Crystal record: Cd6ZnS2Se5 (R3m)

The starting structure is that of CdSe (F-43m), with 1/7 of the Cd replaced by Zn and 2/7 of the Se replaced by S in one ordered arrangement.

Method
We optimised the atoms and lattice with plane-wave r2SCAN in VASP, keeping the symmetry. We then ran the hybrid HSE06 (VASP) on the result. For comparison we relaxed it with PBEsol (VASP).

Computing times, on virtual CPUs of a shared Intel Xeon server
Method | k-points | One run
r2SCAN (VASP) | 7×7×7 | 7.1 min on 16 CPUs
PBEsol (VASP) | 7×7×7 | 3.3 min on 12 CPUs
MS0 (VASP) | 7×7×7 | 7.5 min on 16 CPUs
HSE06 (VASP) | 4×4×4 | 43 min on 16 CPUs
One run is the wall time to compute the 14-atom cell from scratch, at fixed geometry with those k-points, plus any analysis of its bands, orbitals and charges, which differs between methods.

The formation energy's elemental references include the S8 molecule.

Structure
The crystal is trigonal, R3m (No. 160, hexagonal axes), with a = 4.235 Å, c = 72.994 Å. Its sites are S 3a (0, 0, 0.3942), 3a (0, 0, 0.2492); Zn 3a (0, 0, 0.1426); Se 3a (0, 0, 0.6803), 3a (0, 0, 0.1090), 3a (0, 0, 0.8188), 3a (0, 0, 0.5352), 3a (0, 0, 0.9640); Cd 3a (0, 0, 0.0003), 3a (0, 0, 0.7166), 3a (0, 0, 0.4291), 3a (0, 0, 0.8552), 3a (0, 0, 0.5716), 3a (0, 0, 0.2840). Zn has 4 Se at 2.45 to 2.54 Å.

Properties
Property | Method and value
Band gap (eV) | r2SCAN gives 1.10, HSE06 gives 1.61, PBEsol gives 0.55
Formation energy (eV/atom) | r2SCAN gives −0.763, PBEsol gives −0.578
Volume per atom (Å³) | r2SCAN gives 26.99, PBEsol gives 26.37
Harmonic-mean electron mass (m_e) | r2SCAN gives 0.111, PBEsol gives 0.067
Harmonic-mean hole mass (m_e) | r2SCAN gives 0.30, PBEsol gives 0.19

In r2SCAN the gap is direct; the valence edge is mainly Se p.

Stability
At 0 K, the machine-learned potential PET-OMat-S finds no imaginary vibration in a supercell of 56 atoms.